ScTiV2P2 (I4mm)

This crystal was modelled from ScZrV2Sb2 (I4mm) by replacing Sb by P, then replacing Zr by Ti.

r2SCAN: meta-GGA DFT (our DFT code), gave the structure
PBEsol: plane-wave DFT (our DFT code), relaxed for itself
RPA@r2SCAN: random-phase approximation (VASP), at the r2SCAN geometry

Computing times, on virtual CPUs of a shared AMD EPYC server
Method | k-points | One run
r2SCAN (our DFT code) | 10×10×10 | 60 s on 1 CPU
PBEsol (our DFT code) | 10×10×10 | 49 s on 1 CPU
r2SCAN+SOC (our DFT code) | 10×10×10 | 2.3 min on 1 CPU
OFR2 (VASP) | 10×10×10 | not given
RPA@r2SCAN (VASP) | n/a | not given
PBEsol+DMFT (w2dynamics) | 12×12×12 | not given
One run is the wall time to compute the 6-atom cell from scratch, at fixed geometry with those k-points, plus any analysis of its bands, orbitals and charges, which differs between methods. The RPA's time for a cell covers about twenty starts of its program, on the primitive cell and several k-meshes, which count as one run. DMFT's k-points and times are for primitive cells, which can have fewer atoms, and one run covers its bands and all the iterations of its loop.

The formation energy's elemental references include orthorhombic P. The RPA's numerical error is about 5 meV per atom in a crystal with a clear gap and 15 in one without, or at times three times that, so it doesn't resolve smaller differences. The density of states is a broadened average over interpolated bands, and can be 20% or more from the value at the Fermi level itself.

{"space_group": "I4mm (No. 107)", "abc_angstrom": [3.57, 3.57, 13.593], "angles": [90, 90, 90], "sites": [["Sc", "2a", 0, 0, 0.0076], ["V", "4b", 0, 0.5, 0.3282], ["Ti", "2a", 0, 0, 0.6583], ["P", "2a", 0, 0, 0.4586], ["P", "2a", 0, 0, 0.1987]]}

Formation energy (eV/atom): r2SCAN gives −1.166, PBEsol gives −1.139, RPA@r2SCAN gives −1.087
Volume per atom (Å³): r2SCAN gives 14.43, PBEsol gives 14.07
Bulk modulus (GPa): PBEsol gives 169
Density of states at E_F (states/eV per atom): r2SCAN gives 0.37, PBEsol gives 0.39
Shear modulus (GPa): PBEsol gives 98
Debye temperature from elasticity (K): PBEsol gives 605

It has no band gap in r2SCAN, and the states at the Fermi level are mainly V d and Ti d. The machine-learned potential PET-OMAD-S disagrees on the shear modulus, giving 72 GPa. Dynamical mean-field theory (PBEsol+DMFT in w2dynamics; U = 3.7 eV and J = 0.57 eV on Ti d; U = 4.9 eV and J = 0.64 eV on V d; a static U of 2 eV on P p) describes the paramagnet at 600 K. Such results depend on U and J, and some true Mott insulators stay metals. The paramagnet is a Fermi liquid. It has a mass enhancement of 1.2 and no large unscreened d moment.

At 0 K, r2SCAN finds no imaginary vibration at the zone centre.